Relaxed structures: Mn2Au3Al

Films of Mn2Au3Al with (110) faces were cut to different thicknesses. Each has the bulk's composition, and bare surfaces. The in-plane lattice was held at the bulk's, and all atoms relaxed.

The (110) surface of Mn2Au3Al (P4mm), 4.8 Å film, spin-polarized, relaxed in r2SCAN:
12
Lattice="8.3991 0 0 0 4.8581 0 0 0 15.375" pbc="T T F"
Au 7.208 0 6.379
Au 5.56 2.429 6.352
Al 1.48 0 6.505
Au 2.672 2.429 6.461
Mn 8.309 2.429 6.461
Mn 4.333 0 6.572
Mn 4.333 2.429 8.803
Au 2.672 0 8.914
Mn 8.309 0 8.914
Al 1.48 2.429 8.87
Au 5.56 0 9.023
Au 7.208 2.429 8.996

The (110) surface of Mn2Au3Al (P4mm), 4.8 Å film, spin-polarized, relaxed in PBEsol:
12
Lattice="8.3763 0 0 0 4.7495 0 0 0 15.375" pbc="T T F"
Au 7.153 0 6.432
Au 5.559 2.375 6.419
Al 1.469 0 6.505
Au 2.691 2.375 6.454
Mn 8.323 2.375 6.522
Mn 4.286 0 6.597
Mn 4.286 2.375 8.778
Au 2.691 0 8.921
Mn 8.323 0 8.853
Al 1.469 2.375 8.87
Au 7.153 2.375 8.943
Au 5.559 0 8.956

The (110) surface of Mn2Au3Al (P4mm), 7.1 Å film, spin-polarized, relaxed in r2SCAN (doubtful: the cells may differ in a second way, such as a distortion that only some of them made, so their differences needn't come from the stated change):
18
Lattice="8.3991 0 0 0 4.8581 0 0 0 17.75" pbc="T T F"
Mn 8.332 2.429 6.33
Al 1.476 0 6.425
Au 7.198 0 6.406
Mn 4.289 0 6.475
Au 2.661 2.429 6.475
Au 5.544 2.429 6.452
Au 2.688 0 8.875
Au 5.582 0 8.875
Mn 8.359 0 8.875
Al 1.487 2.429 8.875
Mn 4.313 2.429 8.875
Au 7.254 2.429 8.875
Al 1.476 0 11.325
Mn 4.289 0 11.275
Au 7.198 0 11.344
Au 2.661 2.429 11.275
Au 5.544 2.429 11.298
Mn 8.332 2.429 11.42

The (110) surface of Mn2Au3Al (P4mm), 7.1 Å film, spin-polarized, relaxed in PBEsol (doubtful: the cells may differ in a second way, such as a distortion that only some of them made, so their differences needn't come from the stated change):
18
Lattice="8.3763 0 0 0 4.7495 0 0 0 17.75" pbc="T T F"
Mn 8.33 2.375 6.424
Al 1.448 0 6.467
Mn 4.267 0 6.526
Au 7.143 0 6.465
Au 2.684 2.375 6.5
Au 5.547 2.375 6.508
Au 2.717 0 8.875
Au 5.579 0 8.875
Mn 8.374 0 8.875
Al 1.457 2.375 8.875
Mn 4.279 2.375 8.875
Au 7.197 2.375 8.875
Mn 4.267 0 11.224
Au 2.684 2.375 11.25
Au 5.547 2.375 11.242
Al 1.448 0 11.283
Au 7.143 0 11.285
Mn 8.33 2.375 11.326

The (110) surface of Mn2Au3Al (P4mm), 9.5 Å film, spin-polarized, relaxed in r2SCAN (doubtful: the cells may differ in a second way, such as a distortion that only some of them made, so their differences needn't come from the stated change):
24
Lattice="8.3991 0 0 0 4.8581 0 0 0 20.125" pbc="T T F"
Mn 8.331 2.429 6.233
Au 7.196 0 6.409
Au 2.68 2.429 6.377
Au 5.554 2.429 6.384
Al 1.495 0 6.463
Mn 4.294 0 6.489
Al 1.474 2.429 8.7
Mn 4.304 2.429 8.777
Au 7.233 2.429 8.785
Au 5.561 0 8.928
Mn 8.344 0 8.872
Au 2.659 0 8.988
Au 2.659 2.429 11.137
Au 5.561 2.429 11.197
Mn 4.304 0 11.348
Au 7.233 0 11.34
Mn 8.344 2.429 11.253
Al 1.474 0 11.425
Mn 4.294 2.429 13.636
Au 2.68 0 13.748
Au 5.554 0 13.741
Al 1.495 2.429 13.662
Au 7.196 2.429 13.716
Mn 8.331 0 13.892

The (110) surface of Mn2Au3Al (P4mm), 9.5 Å film, spin-polarized, relaxed in PBEsol (doubtful: the cells may differ in a second way, such as a distortion that only some of them made, so their differences needn't come from the stated change):
24
Lattice="8.3763 0 0 0 4.7495 0 0 0 20.125" pbc="T T F"
Au 2.693 2.375 6.439
Au 5.553 2.375 6.445
Mn 8.324 2.375 6.369
Al 1.459 0 6.512
Au 7.138 0 6.491
Mn 4.266 0 6.576
Al 1.44 2.375 8.76
Mn 4.28 2.375 8.788
Au 7.176 2.375 8.817
Mn 8.363 0 8.901
Au 2.703 0 8.985
Au 5.566 0 8.952
Au 2.703 2.375 11.14
Au 5.566 2.375 11.173
Mn 8.363 2.375 11.224
Mn 4.28 0 11.337
Au 7.176 0 11.308
Al 1.44 0 11.365
Mn 4.266 2.375 13.549
Al 1.459 2.375 13.613
Au 7.138 2.375 13.634
Au 2.693 0 13.686
Au 5.553 0 13.68
Mn 8.324 0 13.756
